Relaxed structures from a DFT study of B on O's site in GeO2 (P3121)

They can include metastable forms and reference structures, such as a clean host or a free molecule. Learned potentials proposed many of the starting structures, and made any amorphous part.

A periodic cell (BGe24O47, charge -3), relaxed in r2SCAN:
72
Lattice="-4.9875 -8.6387 0 -9.9751 0 0 0 0 -11.3487" pbc="T T T"
Ge -11.073 -1.921 -11.329
Ge -6.026 -1.835 -11.318
Ge -8.156 -6.215 -10.857
O -9.272 -4.757 -10.885
O -4.149 -4.535 -10.919
O -6.754 -0.284 -10.9
O -1.742 -0.384 -10.78
O -9.042 -7.626 -9.968
O -13.791 -7.231 -10
O -11.245 -2.995 -9.938
O -6.217 -2.881 -9.944
Ge -5.44 -4.49 -9.598
Ge -12.771 -8.575 -9.501
Ge -10.218 -4.355 -9.484
B -6.767 -5.886 -9.37
Ge -2.858 -0.134 -9.389
O -3.795 -1.597 -9.056
O -8.823 -1.285 -9.006
O -11.299 -5.641 -8.934
O -11.786 -8.279 -8.051
O -4.401 -4.14 -8.116
O -9.262 -3.941 -8.042
O -6.931 -8.548 -7.876
Ge -6.328 -6.825 -7.726
Ge -11.134 -6.717 -7.555
Ge -3.72 -2.613 -7.624
Ge -8.665 -2.349 -7.6
O -4.618 -7.068 -7.09
O -9.501 -7 -6.976
O -2.059 -2.833 -7.023
O -7.011 -2.549 -7.035
O -12.031 -6.024 -6.205
O -4.469 -1.756 -6.244
O -9.536 -1.699 -6.202
O -6.932 -6.233 -6.098
Ge -3.758 -6.277 -5.789
Ge -1.232 -1.98 -5.721
Ge -6.129 -1.865 -5.675
Ge -8.6 -6.297 -5.625
O -4.259 -4.643 -5.298
O -9.224 -4.706 -5.18
O -1.814 -0.418 -5.17
O -6.645 -0.271 -5.134
O -13.706 -7.199 -4.263
O -11.275 -3.004 -4.266
O -6.293 -2.949 -4.28
O -8.809 -7.313 -4.181
Ge -5.228 -4.295 -3.868
Ge -7.725 -8.627 -3.733
Ge -12.585 -8.433 -3.699
Ge -10.177 -4.281 -3.748
O -6.179 -5.707 -3.471
O -3.761 -1.347 -3.286
O -8.658 -1.137 -3.249
O -11.087 -5.633 -3.121
O -4.218 -3.95 -2.453
O -9.089 -3.805 -2.455
O -6.63 -8.254 -2.404
O -11.518 -8.151 -2.329
Ge -6.054 -6.632 -1.955
Ge -3.582 -2.408 -1.879
Ge -8.503 -2.254 -1.892
Ge -10.774 -6.651 -1.665
O -4.367 -6.892 -1.457
O -1.901 -2.636 -1.404
O -6.833 -2.493 -1.412
O -9.152 -6.889 -1.125
O -6.899 -5.689 -0.792
O -9.406 -1.639 -0.501
O -4.366 -1.608 -0.527
O -11.852 -5.951 -0.439
Ge -3.584 -6.134 -0.044

A periodic cell (BGe24O47, charge -1), relaxed in r2SCAN:
72
Lattice="-4.9875 -8.6387 0 -9.9751 0 0 0 0 -11.3487" pbc="T T T"
O -9.339 -4.863 -11.062
O -6.847 -0.217 -10.981
O -1.698 -0.369 -10.854
O -4.038 -4.391 -10.845
O -6.976 -5.761 -10.343
O -8.927 -7.541 -10.115
O -11.136 -2.972 -9.96
O -13.832 -7.135 -9.945
O -6.12 -2.683 -9.891
Ge -10.121 -4.362 -9.578
Ge -12.786 -8.498 -9.532
Ge -2.811 -0.091 -9.494
Ge -5.105 -4.086 -9.421
B -6.328 -5.642 -9.219
O -3.719 -1.516 -9.02
O -8.773 -1.237 -9.008
O -11.247 -5.557 -8.949
O -8.986 -3.95 -8.265
O -11.745 -8.204 -8.136
O -6.886 -8.45 -7.995
O -4.115 -3.936 -7.941
Ge -8.483 -2.362 -7.674
Ge -6.203 -6.845 -7.586
Ge -11.134 -6.652 -7.58
Ge -3.462 -2.379 -7.495
O -9.464 -6.928 -7.1
O -6.816 -2.595 -7.136
O -4.525 -7.119 -7.033
O -1.793 -2.66 -7.035
O -12.018 -6.014 -6.193
O -9.277 -1.774 -6.202
O -4.343 -1.633 -6.152
O -6.937 -6.175 -6.095
Ge -8.623 -6.342 -5.66
Ge -3.71 -6.321 -5.692
Ge -10.938 -1.951 -5.653
Ge -6.023 -1.93 -5.698
O -9.247 -4.761 -5.202
O -6.692 -0.365 -5.226
O -1.629 -0.393 -5.191
O -4.361 -4.78 -5.141
O -8.831 -7.453 -4.312
O -13.786 -7.355 -4.264
O -6.265 -2.97 -4.291
O -11.179 -2.989 -4.246
Ge -10.209 -4.378 -3.771
Ge -2.695 -0.061 -3.814
Ge -7.735 -0.041 -3.835
Ge -5.35 -4.378 -3.727
O -8.739 -1.417 -3.38
O -3.71 -1.437 -3.385
O -11.274 -5.69 -3.305
O -6.512 -5.572 -3.187
O -11.794 -8.31 -2.388
O -6.684 -8.275 -2.443
O -9.161 -4.002 -2.401
O -4.295 -3.971 -2.361
Ge -11.129 -6.75 -1.881
Ge -8.562 -2.416 -1.933
Ge -3.622 -2.407 -1.915
Ge -6.543 -6.634 -1.718
O -9.479 -7.037 -1.426
O -1.962 -2.66 -1.384
O -6.911 -2.626 -1.356
O -4.819 -6.704 -1.229
O -12.054 -6.003 -0.588
O -9.415 -1.686 -0.574
O -4.443 -1.536 -0.612
Ge -8.427 -6.38 -0.079
Ge -3.735 -6.053 -0.025
Ge -11.068 -1.935 -0.03
Ge -6.091 -1.762 -0.035

A periodic cell (BGe24O47, charge +1), relaxed in r2SCAN:
72
Lattice="-4.9875 -8.6387 0 -9.9751 0 0 0 0 -11.3487" pbc="T T T"
Ge -6.131 -2.18 -11.232
O -9.304 -4.584 -10.866
O -4.14 -4.637 -10.936
O -1.836 -0.31 -10.948
O -6.782 -0.571 -10.795
O -8.927 -7.232 -10.003
O -11.372 -2.891 -9.947
O -13.727 -7.219 -9.782
O -6.231 -3.283 -9.849
Ge -7.748 -8.486 -9.521
Ge -10.311 -4.195 -9.461
Ge -5.057 -4.565 -9.352
Ge -7.619 -0.066 -9.355
O -11.295 -5.571 -8.95
O -3.799 -1.115 -8.89
O -8.804 -1.218 -8.8
B -4.427 -6.52 -8.668
O -6.683 -7.667 -8.386
O -11.522 -8.221 -8.069
O -4.032 -3.857 -8.08
Ge -7.281 -5.935 -7.979
O -9.311 -3.867 -8.035
Ge -10.955 -6.62 -7.575
Ge -3.53 -2.264 -7.585
O -4.198 -6.869 -7.417
Ge -8.618 -2.356 -7.449
O -9.247 -6.695 -7.088
O -6.93 -2.658 -7.063
O -1.828 -2.37 -7.144
O -11.834 -6.055 -6.15
O -6.948 -5.965 -6.156
O -4.38 -1.735 -6.127
O -9.382 -1.683 -6.012
Ge -13.545 -6.309 -5.81
Ge -6.047 -2.023 -5.659
Ge -1.118 -1.857 -5.614
Ge -8.535 -6.199 -5.459
O -4.287 -4.81 -5.267
O -6.696 -0.454 -5.202
O -1.798 -0.323 -5.102
O -9.272 -4.662 -5.048
O -13.849 -7.474 -4.529
O -6.271 -3.099 -4.279
O -11.407 -2.989 -4.294
O -8.912 -7.383 -4.222
Ge -7.792 -0.09 -3.878
Ge -5.259 -4.464 -3.827
Ge -10.359 -4.273 -3.71
Ge -2.855 -0.066 -3.717
O -6.325 -5.764 -3.288
O -11.417 -5.614 -3.262
O -8.805 -1.397 -3.281
O -3.912 -1.389 -3.249
O -11.814 -8.297 -2.458
O -4.236 -4.093 -2.426
O -6.846 -8.33 -2.305
O -9.376 -3.934 -2.288
Ge -11.12 -6.77 -1.969
Ge -3.697 -2.498 -1.886
Ge -6.21 -6.767 -1.833
Ge -8.649 -2.395 -1.827
O -9.436 -6.891 -1.48
O -2.004 -2.674 -1.42
O -4.535 -7.067 -1.312
O -7.012 -2.762 -1.3
O -4.5 -1.849 -0.454
O -9.497 -1.641 -0.473
O -11.892 -6.256 -0.445
O -6.993 -6.007 -0.438
Ge -3.616 -6.205 -0.104
Ge -1.213 -1.889 -0.052
Ge -8.717 -6.16 -0.044

A periodic cell (BGe24O47, charge +3), relaxed in r2SCAN:
72
Lattice="-4.9875 -8.6387 0 -9.9751 0 0 0 0 -11.3487" pbc="T T T"
Ge -1.126 -1.93 -11.327
Ge -6.16 -2.112 -11.174
O -9.21 -4.608 -10.853
O -4.074 -4.378 -10.915
O -1.875 -0.376 -10.942
O -6.827 -0.511 -10.76
O -8.861 -7.251 -9.933
O -11.282 -2.954 -9.906
O -6.228 -3.272 -9.821
Ge -7.857 -8.633 -9.55
O -13.901 -7.325 -9.527
Ge -5.072 -4.61 -9.425
Ge -10.24 -4.295 -9.447
Ge -7.786 -0.11 -9.354
O -11.238 -5.709 -9.092
O -8.773 -1.483 -8.907
O -3.904 -1.253 -8.926
B -4.662 -6.617 -8.661
O -6.614 -8.113 -8.331
O -11.742 -8.315 -7.99
O -9.286 -4.033 -7.966
O -4.12 -4.004 -8.03
Ge -11.063 -6.729 -7.676
Ge -3.629 -2.39 -7.604
Ge -8.545 -2.507 -7.49
O -4.703 -6.877 -7.195
O -1.903 -2.457 -7.201
O -9.449 -6.938 -7.009
O -6.906 -2.765 -6.918
Ge -6.403 -7.55 -6.717
O -11.995 -5.918 -6.383
O -9.391 -1.626 -6.176
O -4.367 -1.721 -6.142
O -7.045 -6.097 -6.034
Ge -11.051 -1.962 -5.761
Ge -13.558 -6.22 -5.73
Ge -8.783 -6.132 -5.594
Ge -6.035 -1.934 -5.624
O -1.728 -0.212 -5.4
O -9.243 -4.508 -5.157
O -6.685 -0.359 -5.199
O -4.265 -4.726 -5.136
O -13.896 -7.466 -4.545
O -11.35 -2.829 -4.274
O -8.909 -7.292 -4.249
O -6.119 -2.877 -4.113
Ge -7.772 -0.037 -3.852
Ge -7.808 -8.564 -3.803
Ge -10.289 -4.161 -3.753
Ge -5.274 -4.348 -3.739
O -11.252 -5.621 -3.51
O -8.736 -1.392 -3.297
O -3.732 -1.352 -3.346
O -6.414 -5.567 -3.234
O -6.661 -8.274 -2.515
O -11.824 -8.169 -2.449
O -4.137 -4.008 -2.29
O -9.356 -3.89 -2.301
Ge -11.055 -6.646 -2.066
Ge -6.198 -6.693 -1.878
Ge -8.595 -2.363 -1.816
Ge -3.634 -2.264 -1.824
O -4.471 -6.735 -1.505
O -9.435 -6.918 -1.442
O -1.995 -2.65 -1.356
O -6.977 -2.764 -1.26
Ge -3.617 -5.32 -0.928
O -11.908 -5.729 -0.804
O -9.462 -1.583 -0.49
O -4.576 -1.633 -0.502
O -6.963 -6.101 -0.415
Ge -8.684 -6.204 -0.005

A periodic cell (BGe24O47, charge -2, atomic moments summing to 0.5 μB), relaxed in r2SCAN:
72
Lattice="-4.9875 -8.6387 0 -9.9751 0 0 0 0 -11.3487" pbc="T T T"
Ge -1.106 -1.913 -11.336
Ge -6.044 -1.832 -11.329
Ge -8.182 -6.219 -10.881
O -9.254 -4.742 -10.86
O -4.152 -4.569 -10.912
O -6.764 -0.284 -10.896
O -1.757 -0.384 -10.779
O -9.022 -7.623 -9.959
O -13.776 -7.229 -10.006
O -11.254 -2.981 -9.943
O -6.228 -2.867 -9.944
Ge -5.419 -4.444 -9.604
Ge -12.768 -8.572 -9.497
Ge -10.23 -4.334 -9.483
B -6.75 -5.878 -9.368
Ge -2.874 -0.166 -9.388
O -3.811 -1.614 -9.041
O -8.824 -1.27 -9.001
O -11.297 -5.622 -8.931
O -11.779 -8.262 -8.064
O -4.422 -4.136 -8.101
O -9.247 -3.918 -8.061
O -6.901 -8.555 -7.909
Ge -6.297 -6.853 -7.699
Ge -11.13 -6.704 -7.556
Ge -3.722 -2.617 -7.599
Ge -8.665 -2.331 -7.594
O -4.598 -7.084 -7.079
O -9.49 -6.98 -6.997
O -2.06 -2.833 -7.017
O -7.012 -2.539 -7.041
O -12.028 -6.026 -6.206
O -4.476 -1.757 -6.233
O -9.544 -1.692 -6.207
O -6.946 -6.196 -6.135
Ge -3.747 -6.281 -5.775
Ge -1.234 -1.982 -5.713
Ge -6.135 -1.87 -5.668
Ge -8.606 -6.289 -5.626
O -4.262 -4.652 -5.296
O -9.226 -4.698 -5.186
O -1.819 -0.414 -5.184
O -6.655 -0.275 -5.142
O -13.702 -7.205 -4.258
O -11.27 -2.997 -4.257
O -6.297 -2.957 -4.279
O -8.802 -7.312 -4.191
Ge -5.229 -4.298 -3.864
Ge -10.175 -4.28 -3.751
Ge -7.725 -8.631 -3.741
Ge -12.583 -8.443 -3.701
O -6.179 -5.712 -3.466
O -3.766 -1.343 -3.286
O -8.662 -1.139 -3.25
O -11.086 -5.635 -3.131
O -6.629 -8.267 -2.41
O -4.227 -3.949 -2.444
O -9.097 -3.812 -2.446
O -11.515 -8.157 -2.333
Ge -6.042 -6.653 -1.965
Ge -3.596 -2.402 -1.883
Ge -8.52 -2.256 -1.896
Ge -10.772 -6.654 -1.685
O -4.359 -6.91 -1.453
O -1.919 -2.627 -1.394
O -6.854 -2.497 -1.407
O -9.153 -6.882 -1.124
O -6.859 -5.747 -0.748
O -9.416 -1.64 -0.5
O -4.382 -1.619 -0.519
O -11.833 -5.957 -0.441
Ge -3.558 -6.151 -0.062

A periodic cell (BGe24O47, atomic moments summing to 0.7 μB), relaxed in r2SCAN:
72
Lattice="-4.9875 -8.6387 0 -9.9751 0 0 0 0 -11.3487" pbc="T T T"
Ge -8.769 -6.406 -11.014
O -3.89 -4.496 -10.981
O -6.801 -0.303 -10.907
O -9.347 -4.77 -10.774
O -1.883 -0.366 -10.846
O -7.003 -6.123 -10.676
O -13.785 -7.177 -10.037
O -6.143 -2.925 -9.976
O -11.282 -2.896 -9.925
O -9.126 -7.626 -9.796
Ge -5.07 -4.312 -9.628
Ge -12.793 -8.549 -9.508
B -6.32 -5.901 -9.537
Ge -10.314 -4.249 -9.39
Ge -2.912 -0.228 -9.401
O -3.845 -1.641 -8.991
O -8.832 -1.254 -9.008
O -11.343 -5.583 -8.907
O -11.793 -8.229 -8.092
O -4.242 -4.128 -8.051
O -9.189 -3.894 -8.08
O -6.922 -8.53 -7.966
Ge -6.26 -6.883 -7.696
Ge -8.598 -2.302 -7.599
Ge -11.17 -6.684 -7.532
Ge -3.618 -2.581 -7.503
O -4.584 -7.083 -7.096
O -6.925 -2.543 -7.122
O -9.513 -6.931 -7.013
O -1.93 -2.761 -7.03
O -6.979 -6.067 -6.277
O -12.054 -6.007 -6.179
O -4.418 -1.77 -6.155
O -9.433 -1.659 -6.188
Ge -3.767 -6.282 -5.752
Ge -8.61 -6.242 -5.66
Ge -6.112 -1.891 -5.696
Ge -1.124 -1.93 -5.693
O -4.323 -4.673 -5.278
O -9.189 -4.644 -5.194
O -1.769 -0.36 -5.247
O -6.708 -0.3 -5.235
O -13.77 -7.266 -4.278
O -6.336 -2.936 -4.289
O -8.738 -7.269 -4.222
O -11.236 -2.94 -4.245
Ge -7.668 -8.609 -3.788
Ge -12.664 -8.547 -3.805
Ge -10.17 -4.257 -3.778
Ge -5.282 -4.279 -3.847
O -6.264 -5.668 -3.406
O -11.125 -5.646 -3.274
O -3.753 -1.282 -3.314
O -8.714 -1.235 -3.289
O -6.543 -8.299 -2.463
O -11.557 -8.251 -2.447
O -9.186 -3.871 -2.37
O -4.276 -3.901 -2.441
Ge -10.863 -6.726 -1.91
Ge -6.045 -6.663 -1.923
Ge -3.621 -2.352 -1.922
Ge -8.581 -2.292 -1.891
O -4.3 -6.829 -1.488
O -6.929 -2.585 -1.37
O -1.96 -2.635 -1.402
O -9.184 -6.917 -1.311
O -4.436 -1.575 -0.556
O -11.698 -6.109 -0.477
O -9.457 -1.622 -0.504
Ge -13.416 -6.143 -0.107
Ge -1.153 -1.888 -0.024
Ge -6.085 -1.847 -0.006

A periodic cell (BGe24O47, charge +2, atomic moments summing to 0.8 μB), relaxed in r2SCAN:
72
Lattice="-4.9875 -8.6387 0 -9.9751 0 0 0 0 -11.3487" pbc="T T T"
Ge -1.142 -1.906 -11.339
Ge -6.251 -2.037 -11.164
O -1.735 -0.277 -10.982
O -9.31 -4.516 -10.916
O -4.164 -4.349 -10.944
O -6.935 -0.441 -10.776
O -8.789 -7.124 -9.97
O -11.305 -2.866 -9.871
O -6.298 -3.169 -9.809
O -14.003 -7.236 -9.661
Ge -7.591 -8.335 -9.588
Ge -12.883 -8.606 -9.381
Ge -5.144 -4.535 -9.405
Ge -10.259 -4.22 -9.443
O -11.21 -5.66 -9.094
B -4.971 -6.72 -8.751
O -8.876 -1.319 -8.814
O -3.496 -0.853 -8.65
O -6.299 -7.438 -8.598
O -4.047 -3.804 -8.18
O -11.797 -8.226 -8.035
O -9.24 -3.97 -8.018
Ge -11.018 -6.695 -7.687
Ge -3.486 -2.271 -7.599
Ge -8.556 -2.436 -7.483
O -4.574 -6.748 -7.264
O -9.393 -6.973 -7.081
O -1.806 -2.518 -7.104
O -6.892 -2.718 -6.992
Ge -6.135 -7.719 -6.687
O -11.877 -5.896 -6.337
O -9.359 -1.714 -6.054
O -4.336 -1.736 -6.135
O -6.943 -6.298 -6.022
Ge -13.498 -6.2 -5.818
Ge -6.007 -1.982 -5.654
Ge -8.669 -6.316 -5.617
Ge -11.027 -2.04 -5.604
O -9.157 -4.696 -5.159
O -6.655 -0.415 -5.19
O -4.184 -4.73 -5.131
O -1.78 -0.45 -5.101
O -13.871 -7.487 -4.657
O -8.938 -7.428 -4.256
O -11.318 -3.064 -4.225
O -6.163 -2.986 -4.189
Ge -7.811 -0.08 -3.91
Ge -10.213 -4.364 -3.774
Ge -5.26 -4.415 -3.775
Ge -2.907 -0.087 -3.721
O -11.26 -5.747 -3.482
O -6.387 -5.669 -3.316
O -8.805 -1.417 -3.34
O -3.885 -1.463 -3.235
O -11.927 -8.254 -2.442
O -6.843 -8.322 -2.368
O -4.211 -4.086 -2.254
O -9.269 -3.992 -2.339
Ge -11.154 -6.743 -2.025
Ge -6.279 -6.732 -1.9
Ge -8.613 -2.41 -1.877
Ge -3.735 -2.358 -1.72
O -4.563 -6.82 -1.476
O -9.526 -6.95 -1.401
O -6.978 -2.699 -1.298
O -2.062 -2.659 -1.303
Ge -3.726 -5.408 -0.868
O -12.013 -5.815 -0.777
O -7.038 -5.969 -0.511
O -9.476 -1.657 -0.536
O -4.611 -1.629 -0.398
Ge -8.744 -6.098 -0.063

A periodic cell (BGe24O47, charge +3), relaxed in r2SCAN:
72
Lattice="-4.9875 -8.6387 0 -9.9751 0 0 0 0 -11.3487" pbc="T T T"
Ge -6.098 -2.085 -11.336
Ge -11.048 -2.002 -11.346
O -4.1 -4.644 -10.955
O -6.781 -0.492 -10.929
O -1.749 -0.435 -10.94
O -9.049 -4.696 -10.767
O -8.811 -7.319 -9.997
O -13.789 -7.237 -9.922
O -6.242 -3.124 -9.87
O -11.102 -2.977 -9.834
Ge -12.672 -8.62 -9.544
Ge -7.699 -8.603 -9.549
Ge -10.154 -4.391 -9.454
Ge -5.093 -4.418 -9.506
O -8.896 -1.17 -9.004
O -3.722 -1.228 -8.884
O -11.182 -5.648 -8.841
Ge -5.297 -6.695 -8.563
O -6.498 -7.959 -8.406
O -11.707 -8.348 -8.107
O -4.11 -3.969 -8.107
O -9.02 -3.809 -7.96
Ge -3.531 -2.393 -7.594
Ge -11.07 -6.815 -7.503
Ge -8.887 -1.998 -7.503
O -4.349 -7.081 -7.143
B -7.823 -4.11 -7.126
O -1.86 -2.553 -7.052
O -9.417 -7.094 -6.988
O -7.281 -2.824 -6.899
O -7.404 -5.293 -6.694
O -4.5 -1.826 -6.224
O -11.899 -6.11 -6.127
O -9.546 -1.509 -6.002
Ge -13.597 -6.33 -5.708
Ge -8.713 -6.146 -5.684
Ge -6.081 -2.046 -5.564
Ge -1.268 -1.857 -5.535
O -4.332 -4.787 -5.26
O -6.838 -0.506 -5.282
O -9.463 -4.617 -5.217
O -1.978 -0.299 -5.218
O -13.809 -7.401 -4.324
O -6.331 -3.151 -4.254
O -8.645 -7.07 -4.206
O -11.401 -2.917 -4.151
Ge -5.191 -4.42 -3.755
Ge -7.758 -0.062 -3.805
Ge -7.815 -8.558 -3.716
Ge -10.363 -4.282 -3.715
O -6.243 -5.729 -3.259
O -11.379 -5.639 -3.251
O -8.746 -1.411 -3.281
O -3.867 -1.259 -3.224
O -11.622 -8.333 -2.493
O -6.712 -8.339 -2.361
O -9.276 -4.001 -2.361
O -4.144 -3.974 -2.423
Ge -11.037 -6.771 -1.943
Ge -6.057 -6.79 -1.868
Ge -8.573 -2.46 -1.874
Ge -3.588 -2.389 -1.875
O -9.34 -6.922 -1.486
O -4.362 -7.028 -1.415
O -6.917 -2.796 -1.368
O -1.943 -2.746 -1.335
O -9.376 -1.752 -0.467
O -11.789 -6.222 -0.416
O -6.822 -6.133 -0.399
O -4.43 -1.79 -0.435
Ge -8.552 -6.283 -0.053
Ge -13.504 -6.219 -0.114

A periodic cell (BGe24O47, charge +2, atomic moments summing to 0.8 μB), relaxed in r2SCAN:
72
Lattice="-4.9875 -8.6387 0 -9.9751 0 0 0 0 -11.3487" pbc="T T T"
Ge -8.493 -6.496 -11.341
Ge -13.411 -6.285 -11.308
O -1.72 -0.528 -10.93
O -9.047 -4.905 -10.825
O -4.273 -4.827 -10.832
O -6.482 -0.466 -10.847
O -6.274 -3.211 -10.118
O -11.144 -3.109 -10.04
O -8.685 -7.538 -9.918
O -13.566 -7.403 -9.947
Ge -5.852 -4.978 -9.901
Ge -10.173 -4.483 -9.547
Ge -2.773 -0.351 -9.537
Ge -7.522 -0.083 -9.493
O -3.892 -1.657 -9.062
O -11.249 -5.752 -8.995
O -8.59 -1.41 -9.012
O -1.631 -0.18 -8.17
O -9.219 -4.042 -8.091
O -11.571 -8.379 -8.015
Ge -11.057 -6.757 -7.557
O -5.133 -3.896 -7.562
Ge -8.751 -2.427 -7.632
Ge -3.965 -2.495 -7.52
O -9.354 -6.789 -7.041
B -6.381 -4.006 -7.004
O -2.333 -2.92 -6.985
Ge -6.302 -7.662 -6.887
O -4.594 -7.194 -6.877
O -7.092 -2.744 -6.807
O -6.974 -5.18 -6.587
O -9.695 -1.707 -6.353
O -4.595 -1.42 -6.255
O -12.004 -6.074 -6.233
Ge -8.539 -5.801 -5.834
Ge -1.335 -2.11 -5.773
Ge -3.66 -6.307 -5.638
Ge -6.135 -1.722 -5.497
O -1.784 -0.368 -5.404
O -4.251 -4.704 -5.199
O -9.355 -4.385 -5.236
O -6.949 -0.243 -5.164
O -8.314 -6.895 -4.455
O -6.201 -2.939 -4.259
O -11.391 -2.915 -4.221
O -13.858 -7.221 -4.138
Ge -7.629 -8.41 -3.884
Ge -10.271 -4.198 -3.71
Ge -5.102 -4.228 -3.72
Ge -12.819 -8.54 -3.633
O -3.687 -1.092 -3.373
O -11.16 -5.659 -3.312
O -8.75 -1.341 -3.256
O -6.166 -5.49 -3.145
O -6.5 -8.208 -2.562
O -3.981 -3.791 -2.469
O -11.641 -8.244 -2.374
O -9.161 -3.937 -2.376
Ge -3.406 -2.203 -1.981
Ge -10.968 -6.691 -1.884
Ge -5.885 -6.696 -1.891
Ge -8.425 -2.412 -1.878
O -1.728 -2.552 -1.559
O -9.282 -7.04 -1.472
O -6.72 -2.609 -1.523
O -4.232 -7 -1.394
O -11.737 -5.991 -0.458
O -4.252 -1.663 -0.535
O -6.79 -6.199 -0.428
O -9.212 -1.772 -0.43
Ge -10.912 -2.026 -0.07
Ge -5.909 -2.056 -0.031

A periodic cell (BGe24O47, charge +1), relaxed in r2SCAN:
72
Lattice="-4.9875 -8.6387 0 -9.9751 0 0 0 0 -11.3487" pbc="T T T"
Ge -6.273 -2.032 -11.25
O -9.427 -4.566 -10.99
O -4.169 -4.509 -11.01
O -1.734 -0.262 -10.993
O -6.945 -0.437 -10.795
O -8.818 -7.143 -10.022
O -6.398 -3.196 -9.928
O -11.304 -2.81 -9.88
O -13.908 -7.079 -9.814
Ge -7.492 -8.2 -9.594
Ge -10.288 -4.192 -9.486
Ge -12.825 -8.55 -9.381
Ge -5.125 -4.395 -9.442
O -11.291 -5.551 -8.998
O -6.233 -7.204 -8.775
B -4.977 -6.484 -8.757
O -8.954 -1.113 -8.754
O -4.008 -3.514 -8.369
O -3.137 -0.581 -8.332
O -9.16 -3.898 -8.159
O -11.76 -8.133 -8.06
Ge -11.011 -6.598 -7.609
Ge -8.584 -2.365 -7.526
Ge -3.394 -2.141 -7.532
O -4.439 -6.622 -7.422
O -6.87 -2.539 -7.176
O -9.369 -6.892 -7.125
O -1.809 -2.68 -6.974
Ge -6.029 -7.939 -6.766
O -11.868 -5.901 -6.217
O -6.849 -6.449 -6.097
O -4.362 -1.684 -6.12
O -9.327 -1.856 -5.999
Ge -3.586 -6.132 -5.879
Ge -6.049 -1.952 -5.718
Ge -8.536 -6.402 -5.642
Ge -11.011 -2.097 -5.506
O -4.279 -4.665 -5.241
O -6.705 -0.394 -5.226
O -9.124 -4.817 -5.139
O -1.819 -0.59 -4.969
O -13.923 -7.458 -4.746
O -6.343 -3.047 -4.358
O -8.93 -7.49 -4.297
O -11.259 -3.176 -4.167
Ge -7.883 -0.051 -3.969
Ge -10.172 -4.49 -3.755
Ge -5.307 -4.363 -3.823
Ge -2.929 -0.134 -3.653
O -6.329 -5.726 -3.366
O -8.921 -1.353 -3.376
O -11.325 -5.746 -3.318
O -4.002 -1.411 -3.134
O -12.001 -8.299 -2.474
O -9.174 -4.031 -2.373
O -4.347 -4.05 -2.368
O -6.871 -8.289 -2.32
Ge -8.661 -2.389 -1.956
Ge -11.207 -6.836 -1.945
Ge -6.234 -6.709 -1.905
Ge -3.797 -2.49 -1.741
O -9.523 -6.996 -1.448
O -6.995 -2.578 -1.417
O -4.577 -6.991 -1.345
O -2.091 -2.671 -1.335
O -9.504 -1.709 -0.561
O -11.972 -6.208 -0.472
O -7.05 -5.932 -0.539
O -4.581 -1.748 -0.338
Ge -8.758 -6.117 -0.118
Ge -3.697 -6.119 -0.106
Ge -1.194 -1.895 -0.039

A periodic cell (BGe24O47, charge +1), relaxed in r2SCAN:
72
Lattice="-4.9875 -8.6387 0 -9.9751 0 0 0 0 -11.3487" pbc="T T T"
Ge -8.504 -6.412 -11.342
O -9.132 -4.832 -10.883
O -4.255 -4.755 -10.887
O -1.702 -0.46 -10.865
O -6.539 -0.418 -10.83
O -6.323 -3.178 -10.103
O -13.608 -7.335 -9.972
O -11.213 -3.075 -10.008
O -8.615 -7.392 -9.877
Ge -5.81 -4.932 -9.908
Ge -10.205 -4.434 -9.545
Ge -7.585 -0.018 -9.478
Ge -2.7 -0.189 -9.438
O -11.253 -5.727 -8.997
O -3.841 -1.491 -9.015
O -8.65 -1.353 -9.013
O -9.221 -3.993 -8.129
O -1.619 0.001 -8.054
O -11.65 -8.322 -7.999
O -4.998 -3.784 -7.665
Ge -8.694 -2.409 -7.643
Ge -11.054 -6.72 -7.541
Ge -3.868 -2.389 -7.51
B -6.275 -3.917 -7.157
O -9.371 -6.862 -7.083
O -2.239 -2.839 -6.999
O -6.901 -5.067 -6.896
O -6.98 -2.635 -6.912
O -4.675 -7.215 -6.758
Ge -6.422 -7.557 -6.664
O -9.573 -1.755 -6.286
O -12.032 -6.022 -6.247
O -4.523 -1.405 -6.179
Ge -8.265 -6.131 -5.888
Ge -11.201 -2.136 -5.731
Ge -3.671 -6.299 -5.627
Ge -6.104 -1.711 -5.509
O -9.05 -4.645 -5.273
O -1.719 -0.444 -5.279
O -4.269 -4.683 -5.213
O -6.928 -0.242 -5.145
O -8.585 -7.137 -4.36
O -11.223 -3.124 -4.295
O -6.234 -2.931 -4.267
O -13.789 -7.173 -4.087
Ge -10.071 -4.41 -3.851
Ge -7.701 -8.538 -3.815
Ge -5.168 -4.256 -3.756
Ge -12.815 -8.554 -3.627
O -11.09 -5.756 -3.356
O -3.699 -1.28 -3.354
O -6.211 -5.591 -3.28
O -8.797 -1.329 -3.264
O -6.574 -8.264 -2.491
O -9.111 -4.002 -2.426
O -4.107 -3.904 -2.415
O -11.666 -8.295 -2.328
Ge -10.964 -6.736 -1.895
Ge -5.951 -6.712 -1.931
Ge -8.502 -2.436 -1.906
Ge -3.495 -2.329 -1.919
O -6.798 -2.584 -1.51
O -1.81 -2.586 -1.494
O -9.304 -7.093 -1.406
O -4.305 -6.998 -1.399
O -6.829 -6.09 -0.503
O -11.775 -5.979 -0.519
O -9.292 -1.799 -0.459
O -4.332 -1.688 -0.518
Ge -13.446 -6.246 -0.009
Ge -10.987 -1.994 -0.037
Ge -6 -2.016 -0.021
